Relaxed structures: SrPdZnGa

In SrPdZnGa, every Pd atom was replaced by Cu, Ag or Ir. Each began in the structure of SrPdZnGa, and the atoms and the lattice relaxed within its symmetry.

SrCuZnGa (R3m), relaxed in PBEsol:
{"group": "R3m", "cell": {"a": 4.248, "c": 16.367}, "sites": [["Cu", "3a", 0, 0, 0.8079], ["Ga", "3a", 0, 0, 0.1941], ["Sr", "3a", 0, 0, 0.9978], ["Zn", "3a", 0, 0, 0.4812]]}

SrAgZnGa (R3m), relaxed in PBEsol:
{"group": "R3m", "cell": {"a": 4.426, "c": 16.33}, "sites": [["Ag", "3a", 0, 0, 0.2043], ["Ga", "3a", 0, 0, 0.8034], ["Sr", "3a", 0, 0, 0.0057], ["Zn", "3a", 0, 0, 0.5055]]}

SrIrZnGa (R3m), relaxed in PBEsol:
{"group": "R3m", "cell": {"a": 4.315, "c": 16.388}, "sites": [["Ga", "3a", 0, 0, 0.1935], ["Ir", "3a", 0, 0, 0.8166], ["Sr", "3a", 0, 0, 0.0029], ["Zn", "3a", 0, 0, 0.468]]}

SrAgZnGa (R3m), held on the lattice of SrPdZnGa, relaxed in r2SCAN:
{"group": "R3m", "cell": {"a": 4.386, "c": 16.413}, "sites": [["Ag", "3a", 0, 0, 0.7932], ["Ga", "3a", 0, 0, 0.1958], ["Sr", "3a", 0, 0, 0.993], ["Zn", "3a", 0, 0, 0.4991]]}

SrAgZnGa (R3m), held on the lattice of SrPdZnGa, relaxed in PBEsol:
{"group": "R3m", "cell": {"a": 4.362, "c": 16.195}, "sites": [["Ag", "3a", 0, 0, 0.2069], ["Ga", "3a", 0, 0, 0.8031], ["Sr", "3a", 0, 0, 0.0064], ["Zn", "3a", 0, 0, 0.5027]]}
